Magnetic moments of Ho8CoGa3 (P63mc)

The starting structure is Materials Project mp-1191834.

Method
VASP relaxed the atoms and the lattice in PBE, with PBE PAW potentials (Co, Ga_d, Ho_3), a 520 eV cutoff, Gaussian smearing of 0.1 eV and 3×3×4 k-points along the computed cell's own vectors. The spins are collinear and spin–orbit coupling is left out, so no moment has an orbital part. An atom's moment is the part within a sphere round it, so the atoms' moments needn't add up to the cell's.

Computing times, on virtual CPUs of a shared server
Method | k-points | Work | Runs | Total CPU time
PBE (VASP) | 3×3×4 | 1 cell of 24 atoms, relaxed | 3 | 3.4 h
A total includes any relaxation, mostly from another method's geometry, and further runs for band edges, spin states, other properties or references, whose cells and meshes can differ.

The 4f electrons of Ho are frozen in the core, as in Ho³⁺, so no computed moment includes theirs. By Hund's rules the free ion has 10 μB, from spin and orbit together, and a crystal's field can lower that. The PBE formation energy is against the pure elements, each relaxed by the same method, and has no fitted corrections. In a test on known compounds, such values lay typically 0.05 eV per atom from measured enthalpies, and over 0.18 in one case of ten. It doesn't show whether the crystal is stable against other compounds.

Structure
The crystal is hexagonal, P63mc (No. 186), with a = 9.961 Å, c = 6.902 Å. These and the sites are of the conventional cell, and the computed one has 24 atoms.

Element | Site | Position | Spin moment in PBE, without the 4f electrons of Ho (μB)
Co | 2b | 1/3, 2/3, 0.4421 | 0.00
Ga | 6c | 0.3269, 0.1634, 0.4597 | 0.00
Ho | 6c | 0.3460, 0.1730, 0.0107 | 0.00
Ho | 2b | 2/3, 1/3, 0.3276 | 0.00
Ho | 6c | 0.0730, 0.5365, 0.2078 | 0.00
Ho | 2a | 0, 0, 0.2330 | 0.00

Results
Property | Method and value
Net spin moment of the 24-atom cell, without the 4f electrons of Ho | PBE gives 0.00 μB
Formation energy | PBE gives −0.414 eV/atom
Volume | PBE gives 24.71 Å³ per atom

In PBE the state given has no atom with a moment of 0.1 μB or more, and no gap or one of under 0.1 eV. Its spins started with sizes of 2.5 μB on Co. The crystal was first relaxed from a start with parallel spins, and one other pattern of signs was then tried at that geometry. That ended with much the same moments as the first. An order that wasn't tried may lie lower. The relaxation kept the symmetry of the atoms and their starting spins. Any distortions of under 0.02 Å were then averaged out.